Relaxed structures: Pb2Sn2SeTe3

One point defect at a time was put into Pb2Sn2SeTe3: Se vacancy; H interstitial. The perfect cell has 32 atoms. Its lattice was held, and the atoms relaxed.

A neutral Se vacancy in Pb2Sn2SeTe3 (R-3m), 32-atom cell, relaxed in r2SCAN:
{"group": "R-3m", "cell": {"a": 8.999, "c": 44.088}, "sites": [["Pb", "6c", 0, 0, 0.3777], ["Pb", "18h", 0, 0.5, 0.6222], ["Se", "9d", 0, 0.5, 0.5], ["Sn", "6c", 0, 0, 0.1302], ["Sn", "18h", 0.003, 0.5015, 0.1318], ["Te", "3a", 0, 0, 0], ["Te", "6c", 0, 0, 0.2426], ["Te", "9e", 0, 0.5, 0], ["Te", "18h", 0.0023, 0.5012, 0.244]]}

A neutral Se vacancy in Pb2Sn2SeTe3 (R-3m), 32-atom cell, relaxed in PBEsol:
{"group": "R-3m", "cell": {"a": 8.878, "c": 43.49}, "sites": [["Pb", "6c", 0, 0, 0.1222], ["Pb", "18h", 0.0007, 0.5003, 0.8779], ["Se", "9e", 0, 0.5, 0], ["Sn", "6c", 0, 0, 0.3694], ["Sn", "18h", 0.0051, 0.5025, 0.6323], ["Te", "3b", 0, 0, 0.5], ["Te", "6c", 0, 0, 0.2584], ["Te", "9d", 0, 0.5, 0.5], ["Te", "18h", 0.0021, 0.5011, 0.7439]]}

A neutral Se vacancy in Pb2Sn2SeTe3 (R-3m), 32-atom cell, relaxed in r2SCAN+rVV10:
{"group": "R-3m", "cell": {"a": 8.94, "c": 43.801}, "sites": [["Pb", "6c", 0, 0, 0.3777], ["Pb", "18h", 0.0004, 0.5002, 0.3779], ["Se", "9d", 0, 0.5, 0.5], ["Sn", "6c", 0, 0, 0.1304], ["Sn", "18h", 0.0053, 0.5027, 0.1321], ["Te", "3a", 0, 0, 0], ["Te", "6c", 0, 0, 0.2423], ["Te", "9e", 0, 0.5, 0], ["Te", "18h", 0.0023, 0.5012, 0.244]]}

A neutral H interstitial in Pb2Sn2SeTe3 (R-3m), 32-atom cell, relaxed in r2SCAN:
33
Lattice="8.9987 0 0 4.4993 -7.7931 0 -4.4993 2.5977 -14.696" pbc="T T T"
Te 0.004 -5.194 -14.683
Te 4.495 -5.194 -14.683
Te 2.25 -1.297 -14.626
Te 6.749 -1.327 -14.649
Pb 0.029 -2.658 -12.854
Pb 4.471 -2.658 -12.854
Pb 2.25 1.298 -12.857
Pb -2.25 1.233 -12.846
Te 6.749 -4.066 -10.788
Te 2.25 -3.94 -10.753
Te -0.027 -0.044 -10.771
Te 4.527 -0.044 -10.771
Sn 4.536 -5.336 -9.062
Sn 8.962 -5.336 -9.062
Sn 6.749 -1.405 -9.082
Sn 2.25 -1.431 -9.017
Se 6.749 0.865 -7.49
Se 0.072 -2.557 -7.266
Se 4.427 -2.557 -7.266
Se 2.25 1.273 -7.296
H 2.25 -5.204 -6.616
Sn 6.749 -4.073 -5.785
Sn -0.042 -0.107 -5.819
Sn 4.542 -0.107 -5.819
Sn 2.25 -3.608 -5.699
Te 4.476 -5.145 -3.896
Te 9.022 -5.145 -3.896
Te 6.749 -1.316 -3.852
Te 2.25 -1.166 -3.738
Pb 11.248 -6.552 -2.048
Pb 6.749 -6.387 -2
Pb 4.473 -2.621 -2.017
Pb 9.025 -2.621 -2.017

A neutral H interstitial in Pb2Sn2SeTe3 (R-3m), 32-atom cell, relaxed in PBEsol:
33
Lattice="8.8778 0 0 4.4389 -7.6884 0 -4.4389 2.5628 -14.4968" pbc="T T T"
Te 2.219 -1.286 -14.488
Pb 0.013 -2.613 -12.623
Pb 4.426 -2.613 -12.623
Pb -2.219 1.246 -12.612
Pb 2.219 1.224 -12.629
Te 6.658 -3.951 -10.691
Te 2.219 -3.883 -10.644
Te -0.012 -0.048 -10.65
Te 4.451 -0.048 -10.65
Sn 4.463 -5.201 -8.881
Sn 8.854 -5.201 -8.881
Sn 6.658 -1.488 -8.939
Sn 2.219 -1.327 -8.853
Se 6.658 1.004 -7.414
Se 2.219 1.242 -7.262
Se 0.02 -2.579 -7.24
Se 4.418 -2.579 -7.24
H 2.219 -5.314 -6.506
Sn 6.658 -3.894 -5.699
Sn 0.007 -0.055 -5.7
Sn 4.432 -0.055 -5.7
Sn 2.219 -3.562 -5.545
Te 4.414 -5.125 -3.895
Te 8.903 -5.125 -3.895
Te 6.658 -1.313 -3.868
Te 2.219 -1.183 -3.768
Pb 11.097 -6.438 -1.965
Pb 6.658 -6.324 -1.913
Pb 4.443 -2.594 -1.934
Pb 8.873 -2.594 -1.934
Te 11.097 -3.877 -0.003
Te 4.433 -0.024 -0.027
Te 8.884 -0.024 -0.027

A neutral H interstitial in Pb2Sn2SeTe3 (R-3m), 32-atom cell, relaxed in r2SCAN+rVV10:
33
Lattice="8.9404 0 0 4.4702 -7.7426 0 -4.4702 2.5809 -14.6004" pbc="T T T"
Te 2.235 -1.288 -14.552
Te 6.705 -1.327 -14.575
Pb 0.022 -2.646 -12.737
Pb 4.448 -2.646 -12.737
Pb -2.235 1.235 -12.738
Pb 2.235 1.266 -12.74
Te 6.705 -4.031 -10.74
Te 2.235 -3.917 -10.699
Te -0.02 -0.048 -10.717
Te 4.49 -0.048 -10.717
Sn 4.496 -5.294 -8.971
Sn 8.915 -5.294 -8.971
Sn 6.705 -1.432 -8.987
Sn 2.235 -1.385 -8.942
Se 6.705 0.882 -7.472
Se 2.235 1.252 -7.281
Se 0.047 -2.553 -7.245
Se 4.423 -2.553 -7.245
H 2.235 -5.165 -6.59
Sn -0.034 -0.086 -5.761
Sn 4.504 -0.086 -5.761
Sn 6.705 -3.988 -5.745
Sn 2.235 -3.598 -5.637
Te 4.436 -5.122 -3.9
Te 8.974 -5.122 -3.9
Te 6.705 -1.323 -3.857
Te 2.235 -1.151 -3.738
Pb 11.175 -6.501 -2.011
Pb 6.705 -6.355 -1.963
Pb 4.449 -2.609 -1.978
Pb 8.962 -2.609 -1.978
Te 0.007 -0.006 -0.009
Te 4.463 -0.006 -0.009
